Relaxed structures: WSiC2

One point defect at a time was put into WSiC2: C vacancy (3-fold site); C-on-W antisite. The perfect cell has 28 atoms. Its lattice was held, and the atoms relaxed.

A neutral C vacancy (3-fold site) in WSiC2 (R3m), 28-atom cell, relaxed in r2SCAN:
{"group": "R3", "cell": {"a": 8.201, "c": 16.753}, "sites": [["C", "3a", 0, 0, 0.4947], ["C", "9b", 0.0443, 0.8126, 0.6749], ["C", "9b", 0.0547, 0.8193, 0.168], ["C", "9b", 0.1431, 0.4351, 0.0095], ["C", "9b", 0.1449, 0.4289, 0.4883], ["Si", "3a", 0, 0, 0.3803], ["Si", "9b", 0.0474, 0.8129, 0.0084], ["Si", "9b", 0.142, 0.4294, 0.377], ["W", "3a", 0, 0, 0.8995], ["W", "9b", 0.0533, 0.8046, 0.5481], ["W", "9b", 0.1402, 0.412, 0.882]]}

A neutral C-on-W antisite in WSiC2 (R3m), 28-atom cell, relaxed in r2SCAN:
{"group": "R3", "cell": {"a": 8.201, "c": 16.753}, "sites": [["C", "3a", 0, 0, 0.1575], ["C", "3a", 0, 0, 0.6299], ["C", "3a", 0, 0, 0.9739], ["C", "9b", 0.0301, 0.797, 0.3034], ["C", "9b", 0.0482, 0.8092, 0.8161], ["C", "9b", 0.142, 0.4265, 0.1507], ["C", "9b", 0.1776, 0.4721, 0.6411], ["Si", "3a", 0, 0, 0.5142], ["Si", "9b", 0.0443, 0.812, 0.1855], ["Si", "9b", 0.1445, 0.4297, 0.5152], ["W", "9b", 0.0585, 0.8206, 0.6889], ["W", "9b", 0.118, 0.4234, 0.024]]}

A neutral C-on-W antisite in WSiC2 (R3m), 28-atom cell, relaxed in PBEsol:
{"group": "R3", "cell": {"a": 8.168, "c": 16.739}, "sites": [["C", "3a", 0, 0, 0.0259], ["C", "3a", 0, 0, 0.3703], ["C", "3a", 0, 0, 0.8439], ["C", "9b", 0.0402, 0.1955, 0.025], ["C", "9b", 0.0487, 0.24, 0.5166], ["C", "9b", 0.1331, 0.6976, 0.3637], ["C", "9b", 0.1428, 0.7145, 0.8509], ["Si", "3a", 0, 0, 0.4857], ["Si", "9b", 0.0481, 0.2373, 0.1501], ["Si", "9b", 0.1448, 0.7114, 0.4817], ["W", "9b", 0.0306, 0.2442, 0.6425], ["W", "9b", 0.1517, 0.7222, 0.9774]]}
